Relaxed structures: VNICl3

Sheets with different numbers of (001) layers were taken from layered VNICl3, stacked as in the bulk. Each sheet stands free in vacuum, and its atoms and in-plane lattice relaxed.

VNICl3 (P-1), relaxed in HSE06+D3 (VASP):
{"group": "P-1", "cell": {"a": 5.962, "b": 7.581, "c": 8.498, "alpha": 64.17, "beta": 78.32, "gamma": 71.94}, "sites": [["Cl", "2i", 0.148, 0.4122, 0.3676], ["Cl", "2i", 0.2801, 0.4391, 0.872], ["Cl", "2i", 0.3646, 0.7319, 0.4309], ["I", "2i", 0.2133, 0.873, 0.8105], ["N", "2i", 0.2058, 0.1562, 0.744], ["V", "2i", 0.2468, 0.379, 0.6427]]}

VNICl3 (P-1), relaxed in r2SCAN+D3(BJ) (our DFT code):
{"group": "P-1", "cell": {"a": 5.909, "b": 7.616, "c": 8.166, "alpha": 63.4, "beta": 77.66, "gamma": 72.48}, "sites": [["Cl", "2i", 0.152, 0.4121, 0.3601], ["Cl", "2i", 0.2812, 0.437, 0.8884], ["Cl", "2i", 0.362, 0.7317, 0.427], ["I", "2i", 0.2084, 0.8729, 0.8182], ["N", "2i", 0.1979, 0.1558, 0.7563], ["V", "2i", 0.2443, 0.3805, 0.6492]]}

A sheet of VNICl3 (P-1), 1 layer, relaxed in HSE06+D3 (VASP):
12
Lattice="5.9242 0.0634 0 -2.6693 7.0905 0 0 0 18.7345" pbc="T T F"
Cl -0.159 4.518 6.495
I 0.56 1.646 6.946
N -1.528 6.943 7.481
V -0.907 5.693 8.257
Cl 3.171 4.257 8.368
Cl 0.995 6.763 8.847
Cl 0.284 3.855 9.887
Cl -1.892 6.361 10.367
V 2.187 4.925 10.477
N 2.808 3.675 11.254
I 3.388 1.882 11.789
Cl 1.439 6.1 12.24

A sheet of VNICl3 (P-1), 1 layer, relaxed in rVV10 (our DFT code):
12
Lattice="5.9127 -0.0653 0 -2.8206 7.1197 0 0 0 18.7345" pbc="T T F"
Cl -0.253 4.512 6.444
I 0.539 1.699 6.958
N -1.64 6.983 7.449
V -1.005 5.704 8.237
Cl 3.021 4.138 8.347
Cl 0.936 6.753 8.847
Cl 0.107 3.794 9.888
Cl -1.977 6.41 10.387
V 2.049 4.843 10.497
N 2.684 3.564 11.285
I 3.326 1.728 11.776
Cl 1.297 6.036 12.29

A sheet of VNICl3 (P-1), 1 layer, relaxed in r2SCAN+D3(BJ) (our DFT code):
12
Lattice="5.8687 0.0415 0 -2.6708 7.1348 0 0 0 18.7345" pbc="T T F"
Cl -0.128 4.533 6.501
I 0.572 1.654 6.986
N -1.532 6.969 7.474
V -0.905 5.706 8.256
Cl 3.112 4.251 8.361
Cl 1.002 6.789 8.853
Cl 0.226 3.875 9.881
Cl -1.884 6.413 10.373
V 2.133 4.958 10.478
N 2.759 3.696 11.261
I 3.327 1.875 11.748
Cl 1.356 6.131 12.234

A sheet of VNICl3 (P-1), 2 layers, relaxed in HSE06+D3 (VASP):
24
Lattice="5.9404 0.0964 0 -2.6372 7.1109 0 0 0 25.9537" pbc="T T F"
Cl -0.161 4.552 6.234
I 0.533 1.669 6.691
N -1.533 6.981 7.218
V -0.912 5.73 7.993
Cl 3.183 4.321 8.093
Cl 0.989 6.807 8.576
Cl 0.29 3.9 9.621
Cl -1.904 6.392 10.099
V 2.191 4.98 10.197
N 2.82 3.733 10.973
I 3.411 1.943 11.496
Cl 1.436 6.16 11.95
Cl 0.582 0.877 14.004
I -1.394 5.094 14.458
N -0.802 3.304 14.981
V -0.174 2.056 15.756
Cl 3.921 0.645 15.855
Cl 1.727 3.137 16.332
Cl 1.028 0.23 17.378
Cl 4.775 2.812 17.861
V 2.93 1.307 17.961
N 0.913 7.166 18.736
I 1.484 5.368 19.262
Cl 2.179 2.485 19.72

A sheet of VNICl3 (P-1), 2 layers, relaxed in rVV10 (our DFT code):
24
Lattice="5.9437 -0.0336 0 -2.7971 7.1401 0 0 0 25.9537" pbc="T T F"
Cl -0.217 4.541 6.408
I 0.557 1.721 6.93
N -1.608 7.019 7.409
V -0.977 5.736 8.196
Cl 3.074 4.199 8.282
Cl 0.968 6.79 8.797
Cl 0.145 3.831 9.844
Cl -1.963 6.444 10.338
V 2.092 4.893 10.424
N 2.746 3.619 11.212
I 3.411 1.797 11.692
Cl 1.319 6.074 12.206
Cl 0.544 0.89 13.748
I -1.548 5.167 14.261
N -0.883 3.345 14.742
V -0.229 2.072 15.53
Cl 3.826 0.52 15.615
Cl 1.718 3.134 16.11
Cl 0.895 0.175 17.157
Cl 4.733 2.732 17.672
V 2.84 1.229 17.758
N 0.674 7.086 18.545
I 1.306 5.244 19.023
Cl 2.08 2.424 19.545

A sheet of VNICl3 (P-1), 2 layers, relaxed in r2SCAN+D3(BJ) (our DFT code):
24
Lattice="5.8932 0.0874 0 -2.6278 7.1624 0 0 0 25.9537" pbc="T T F"
Cl -0.069 4.591 6.448
I 0.601 1.7 6.945
N -1.476 7.033 7.416
V -0.851 5.768 8.198
Cl 3.191 4.352 8.289
Cl 1.057 6.863 8.78
Cl 0.293 3.955 9.824
Cl -1.841 6.479 10.309
V 2.201 5.057 10.395
N 2.84 3.799 11.179
I 3.422 1.983 11.643
Cl 1.41 6.233 12.135
Cl 0.58 0.847 13.818
I -1.432 5.097 14.311
N -0.85 3.281 14.775
Cl 3.831 0.601 15.645
V -0.211 2.023 15.559
Cl 1.697 3.125 16.129
Cl 0.933 0.217 17.174
Cl 4.692 2.816 17.665
V 2.841 1.312 17.755
N 0.838 7.21 18.537
I 1.389 5.38 19.009
Cl 2.059 2.49 19.505
